Relaxed structures: HfAg4Zn5

Films of HfAg4Zn5 with (110) faces were cut to different thicknesses. Each has the bulk's composition, and bare surfaces. Indices refer to the conventional cell of the ordered crystal (P4/mmm). The in-plane lattice was held at the bulk's, and all atoms relaxed.

HfAg4Zn5 (P4/mmm), relaxed in PBEsol:
{"group": "P4/mmm", "cell": {"a": 3.071, "c": 16.53}, "sites": [["Ag", "2g", 0, 0, 0.2093], ["Ag", "2g", 0, 0, 0.4032], ["Hf", "1a", 0, 0, 0], ["Zn", "1d", 0.5, 0.5, 0.5], ["Zn", "2h", 0.5, 0.5, 0.1126], ["Zn", "2h", 0.5, 0.5, 0.3064]]}

The (110) surface of HfAg4Zn5 (P4/mmm), 4.3 Å film, relaxed in r2SCAN:
20
Lattice="16.6379 0 0 0 4.3772 0 0 0 15.1636" pbc="T T F"
Ag 3.26 2.189 6.05
Ag 13.377 2.189 6.05
Zn 4.669 0 6.36
Zn 11.969 0 6.36
Zn 1.903 0 6.607
Zn 14.735 0 6.607
Hf 0 2.189 6.571
Ag 6.27 2.189 6.611
Ag 10.367 2.189 6.611
Zn 8.319 0 6.822
Zn 8.319 2.189 8.342
Hf 0 0 8.593
Ag 6.27 0 8.552
Ag 10.367 0 8.552
Zn 1.903 2.189 8.557
Zn 14.735 2.189 8.557
Zn 4.669 2.189 8.803
Zn 11.969 2.189 8.803
Ag 3.26 0 9.114
Ag 13.377 0 9.114

The (110) surface of HfAg4Zn5 (P4/mmm), 4.3 Å film, relaxed in PBEsol:
20
Lattice="16.5279 0 0 0 4.3427 0 0 0 15.1636" pbc="T T F"
Ag 3.302 2.171 6.115
Ag 13.225 2.171 6.115
Zn 4.718 0 6.442
Zn 11.81 0 6.442
Zn 1.915 0 6.62
Zn 14.612 0 6.62
Hf 0 2.171 6.581
Ag 6.348 2.171 6.587
Ag 10.18 2.171 6.587
Zn 8.264 0 6.723
Zn 8.264 2.171 8.441
Zn 1.915 2.171 8.544
Zn 14.612 2.171 8.544
Hf 0 0 8.583
Ag 6.348 0 8.576
Ag 10.18 0 8.576
Zn 4.718 2.171 8.722
Zn 11.81 2.171 8.722
Ag 3.302 0 9.049
Ag 13.225 0 9.049

The (110) surface of HfAg4Zn5 (P4/mmm), 6.5 Å film, relaxed in r2SCAN:
30
Lattice="16.6379 0 0 0 4.3772 0 0 0 17.3271" pbc="T T F"
Zn 5.114 0 6.361
Zn 8.319 0 6.411
Zn 11.524 0 6.361
Ag 3.52 2.189 6.446
Ag 13.118 2.189 6.446
Ag 6.724 2.189 6.45
Ag 9.914 2.189 6.45
Zn 1.924 0 6.551
Zn 14.714 0 6.551
Hf 0 2.189 6.599
Hf 0 0 8.664
Ag 3.595 0 8.664
Ag 6.702 0 8.664
Ag 9.936 0 8.664
Ag 13.043 0 8.664
Zn 1.944 2.189 8.664
Zn 5.13 2.189 8.664
Zn 8.319 2.189 8.664
Zn 11.508 2.189 8.664
Zn 14.694 2.189 8.664
Hf 0 2.189 10.728
Zn 1.924 0 10.776
Zn 14.714 0 10.776
Zn 8.319 0 10.916
Ag 3.52 2.189 10.881
Ag 6.724 2.189 10.877
Ag 9.914 2.189 10.877
Ag 13.118 2.189 10.881
Zn 5.114 0 10.966
Zn 11.524 0 10.966

The (110) surface of HfAg4Zn5 (P4/mmm), 6.5 Å film, relaxed in PBEsol:
30
Lattice="16.5279 0 0 0 4.3427 0 0 0 17.3271" pbc="T T F"
Zn 5.086 0 6.38
Zn 8.264 0 6.423
Zn 11.442 0 6.38
Ag 3.501 2.171 6.479
Ag 6.681 2.171 6.479
Ag 9.847 2.171 6.479
Ag 13.027 2.171 6.479
Zn 1.909 0 6.553
Zn 14.619 0 6.553
Hf 0 2.171 6.614
Hf 0 0 8.664
Ag 3.563 0 8.664
Ag 6.66 0 8.664
Ag 9.868 0 8.664
Ag 12.965 0 8.664
Zn 1.931 2.171 8.664
Zn 5.098 2.171 8.664
Zn 8.264 2.171 8.664
Zn 11.43 2.171 8.664
Zn 14.596 2.171 8.664
Hf 0 2.171 10.714
Zn 1.909 0 10.774
Zn 14.619 0 10.774
Ag 3.501 2.171 10.848
Ag 6.681 2.171 10.848
Ag 9.847 2.171 10.848
Ag 13.027 2.171 10.848
Zn 5.086 0 10.947
Zn 8.264 0 10.904
Zn 11.442 0 10.947

The (110) surface of HfAg4Zn5 (P4/mmm), 8.7 Å film, relaxed in r2SCAN:
40
Lattice="16.6379 0 0 0 4.3772 0 0 0 19.4907" pbc="T T F"
Ag 3.454 2.189 6.394
Ag 6.696 2.189 6.4
Ag 9.942 2.189 6.4
Ag 13.184 2.189 6.394
Zn 1.887 0 6.549
Zn 5.071 0 6.476
Zn 8.319 0 6.516
Zn 11.566 0 6.476
Zn 14.751 0 6.549
Hf 0 2.189 6.564
Zn 5.081 2.189 8.51
Zn 8.319 2.189 8.525
Zn 11.557 2.189 8.51
Zn 1.89 2.189 8.604
Zn 14.748 2.189 8.604
Hf 0 0 8.66
Ag 3.508 0 8.75
Ag 6.692 0 8.768
Ag 9.946 0 8.768
Ag 13.129 0 8.75
Ag 3.508 2.189 10.74
Ag 6.692 2.189 10.723
Ag 9.946 2.189 10.723
Ag 13.129 2.189 10.74
Hf 0 2.189 10.831
Zn 1.89 0 10.887
Zn 14.748 0 10.887
Zn 5.081 0 10.981
Zn 8.319 0 10.965
Zn 11.557 0 10.981
Hf 0 0 12.927
Zn 1.887 2.189 12.942
Zn 14.751 2.189 12.942
Zn 5.071 2.189 13.015
Zn 8.319 2.189 12.975
Zn 11.566 2.189 13.015
Ag 3.454 0 13.097
Ag 6.696 0 13.091
Ag 9.942 0 13.091
Ag 13.184 0 13.097

The (110) surface of HfAg4Zn5 (P4/mmm), 8.7 Å film, relaxed in PBEsol:
40
Lattice="16.5279 0 0 0 4.3427 0 0 0 19.4907" pbc="T T F"
Ag 3.439 2.171 6.438
Ag 13.089 2.171 6.438
Zn 5.043 0 6.484
Zn 8.264 0 6.525
Zn 11.485 0 6.484
Ag 6.653 2.171 6.451
Ag 9.875 2.171 6.451
Zn 1.876 0 6.553
Zn 14.652 0 6.553
Hf 0 2.171 6.583
Zn 5.046 2.171 8.546
Zn 11.482 2.171 8.546
Zn 1.876 2.171 8.62
Zn 8.264 2.171 8.56
Zn 14.652 2.171 8.62
Hf 0 0 8.664
Ag 3.476 0 8.743
Ag 13.052 0 8.743
Ag 6.646 0 8.758
Ag 9.882 0 8.758
Ag 3.476 2.171 10.748
Ag 6.646 2.171 10.732
Ag 9.882 2.171 10.732
Ag 13.052 2.171 10.748
Hf 0 2.171 10.827
Zn 1.876 0 10.87
Zn 5.046 0 10.945
Zn 8.264 0 10.931
Zn 11.482 0 10.945
Zn 14.652 0 10.87
Hf 0 0 12.908
Zn 1.876 2.171 12.938
Zn 14.652 2.171 12.938
Ag 6.653 0 13.039
Ag 9.875 0 13.039
Zn 5.043 2.171 13.007
Zn 8.264 2.171 12.966
Zn 11.485 2.171 13.007
Ag 3.439 0 13.053
Ag 13.089 0 13.053
